Relaxed structures: NiIn6Bi2

Films of NiIn6Bi2 with (10-10) faces were cut to different thicknesses. Each has the bulk's composition, and bare surfaces. Indices refer to the conventional cell of the ordered crystal (P-62m). The in-plane lattice was held at the bulk's, and all atoms relaxed.

NiIn6Bi2 (P-62m), relaxed in PBEsol:
{"group": "P-62m", "cell": {"a": 7.946, "c": 4.119}, "sites": [["Bi", "2d", "1/3", "2/3", 0.5], ["In", "3f", 0, 0.3521, 0], ["In", "3g", 0, 0.7717, 0.5], ["Ni", "1a", 0, 0, 0]]}

NiIn6Bi2 (P-62m), relaxed in r2SCAN+rVV10:
{"group": "P-62m", "cell": {"a": 7.919, "c": 4.191}, "sites": [["Bi", "2d", "1/3", "2/3", 0.5], ["In", "3f", 0, 0.3499, 0], ["In", "3g", 0, 0.7724, 0.5], ["Ni", "1a", 0, 0, 0]]}

The (10-10) surface of NiIn6Bi2 (P-62m), 6.9 Å film, relaxed in r2SCAN:
9
Lattice="4.2316 0 0 0 7.9623 0 0 0 17.8461" pbc="T T F"
Bi 2.116 0.127 6.599
In 0 2.508 6.631
In 2.116 4.858 7.317
In 2.116 2.064 8.923
Ni 0 3.979 8.923
In 0 6.84 8.923
In 2.116 4.858 10.529
Bi 2.116 0.127 11.247
In 0 2.508 11.215

The (10-10) surface of NiIn6Bi2 (P-62m), 6.9 Å film, relaxed in PBEsol:
9
Lattice="4.1185 0 0 0 7.9458 0 0 0 17.8461" pbc="T T F"
Bi 2.059 0.096 6.609
In 0 2.503 6.616
In 2.059 4.87 7.326
In 2.059 2.046 8.923
Ni 0 3.97 8.923
In 0 6.854 8.923
In 2.059 4.87 10.52
Bi 2.059 0.096 11.237
In 0 2.503 11.23

The (10-10) surface of NiIn6Bi2 (P-62m), 6.9 Å film, relaxed in r2SCAN+rVV10:
9
Lattice="4.19 0 0 0 7.9196 0 0 0 17.8461" pbc="T T F"
Bi 2.095 0.114 6.606
In 0 2.504 6.627
In 2.095 4.836 7.325
In 2.095 2.047 8.923
Ni 0 3.957 8.923
In 0 6.805 8.923
In 2.095 4.836 10.521
Bi 2.095 0.114 11.24
In 0 2.504 11.219

The (10-10) surface of NiIn6Bi2 (P-62m), 13.8 Å film, relaxed in r2SCAN:
18
Lattice="4.2316 0 0 0 7.9623 0 0 0 24.7273" pbc="T T F"
In 0 2.494 6.574
Bi 2.116 0.061 6.859
In 2.116 4.671 7.054
In 0 6.558 8.493
In 2.116 2.215 9.016
Ni 0 3.972 9.017
In 2.116 5.084 10.325
Bi 2.116 0.162 11.42
In 0 2.651 11.355
Bi 2.116 4.143 13.307
In 0 6.633 13.372
In 2.116 1.103 14.402
In 2.116 6.196 15.712
Ni 0 7.953 15.711
In 0 2.577 16.234
In 2.116 0.69 17.673
Bi 2.116 4.042 17.868
In 0 6.475 18.153

The (10-10) surface of NiIn6Bi2 (P-62m), 13.8 Å film, relaxed in PBEsol:
18
Lattice="4.1185 0 0 0 7.9458 0 0 0 24.7273" pbc="T T F"
In 0 2.53 6.633
Bi 2.059 0.06 6.829
In 2.059 4.8 7.222
In 0 6.713 8.84
In 2.059 2.188 9.012
Ni 0 3.976 9.043
In 2.059 4.944 10.469
Bi 2.059 0.026 11.247
In 0 2.574 11.384
In 0 6.547 13.343
Bi 2.059 3.999 13.48
In 2.059 0.971 14.259
Ni 0 0.003 15.684
In 2.059 6.161 15.715
In 0 2.74 15.887
In 2.059 0.827 17.505
Bi 2.059 4.033 17.899
In 0 6.503 18.095

The (10-10) surface of NiIn6Bi2 (P-62m), 13.8 Å film, relaxed in r2SCAN+rVV10:
18
Lattice="4.19 0 0 0 7.9196 0 0 0 24.7273" pbc="T T F"
In 0 2.497 6.635
Bi 2.095 0.041 6.87
In 2.095 4.715 7.155
In 0 6.625 8.705
In 2.095 2.187 9.024
Ni 0 3.953 9.039
In 2.095 4.994 10.384
Bi 2.095 0.098 11.355
In 0 2.609 11.365
Bi 2.095 4.058 13.372
In 0 6.569 13.363
In 2.095 1.034 14.343
In 2.095 6.146 15.703
Ni 0 7.913 15.688
In 0 2.665 16.022
In 2.095 0.755 17.572
Bi 2.095 4.001 17.857
In 0 6.457 18.092

The (10-10) surface of NiIn6Bi2 (P-62m), 20.6 Å film, relaxed in r2SCAN:
27
Lattice="4.2316 0 0 0 7.9623 0 0 0 31.6085" pbc="T T F"
In 0 2.169 6.824
Bi 2.116 7.718 6.959
In 2.116 4.413 7.26
In 0 6.34 8.778
In 2.116 1.911 9.202
Ni 0 3.669 9.2
In 2.116 4.728 10.492
Bi 2.116 7.728 11.321
In 0 2.51 11.654
In 0 7.076 13.527
Bi 2.116 4.58 13.634
In 2.116 1.505 14.144
Ni 0 0.6 15.804
In 0 3.303 15.804
In 2.116 6.834 15.804
In 2.116 1.505 17.464
Bi 2.116 4.58 17.975
In 0 7.076 18.082
In 0 2.51 19.954
Bi 2.116 7.728 20.287
In 2.116 4.728 21.117
In 2.116 1.911 22.406
Ni 0 3.669 22.408
In 0 6.34 22.831
In 2.116 4.413 24.348
Bi 2.116 7.718 24.649
In 0 2.169 24.784

The (10-10) surface of NiIn6Bi2 (P-62m), 20.6 Å film, relaxed in PBEsol:
27
Lattice="4.1185 0 0 0 7.9458 0 0 0 31.6085" pbc="T T F"
In 0 2.224 6.766
Bi 2.059 7.722 6.925
In 2.059 4.491 7.301
In 0 6.432 8.899
In 2.059 1.919 9.158
Ni 0 3.691 9.152
In 2.059 4.7 10.506
Bi 2.059 7.725 11.278
In 0 2.473 11.636
In 0 6.997 13.522
Bi 2.059 4.503 13.602
In 2.059 1.442 14.149
Ni 0 0.555 15.804
In 0 3.272 15.804
In 2.059 6.721 15.804
In 2.059 1.442 17.459
Bi 2.059 4.503 18.006
In 0 6.997 18.086
In 0 2.473 19.972
Bi 2.059 7.725 20.331
In 2.059 4.7 21.103
In 2.059 1.919 22.45
Ni 0 3.691 22.457
In 0 6.432 22.709
In 2.059 4.491 24.308
Bi 2.059 7.722 24.684
In 0 2.224 24.842

The (10-10) surface of NiIn6Bi2 (P-62m), 20.6 Å film, relaxed in r2SCAN+rVV10:
27
Lattice="4.19 0 0 0 7.9196 0 0 0 31.6085" pbc="T T F"
In 0 2.174 6.857
Bi 2.095 7.669 6.982
In 2.095 4.409 7.328
In 0 6.337 8.877
In 2.095 1.886 9.224
Ni 0 3.641 9.238
In 2.095 4.674 10.538
Bi 2.095 7.669 11.319
In 0 2.482 11.69
In 0 7.04 13.536
Bi 2.095 4.56 13.652
In 2.095 1.502 14.143
Ni 0 0.611 15.804
In 0 3.298 15.804
In 2.095 6.803 15.804
In 2.095 1.502 17.465
Bi 2.095 4.56 17.956
In 0 7.04 18.072
In 0 2.482 19.919
Bi 2.095 7.669 20.29
In 2.095 4.674 21.071
In 2.095 1.886 22.385
Ni 0 3.641 22.37
In 0 6.337 22.731
In 2.095 4.409 24.281
Bi 2.095 7.669 24.626
In 0 2.174 24.752
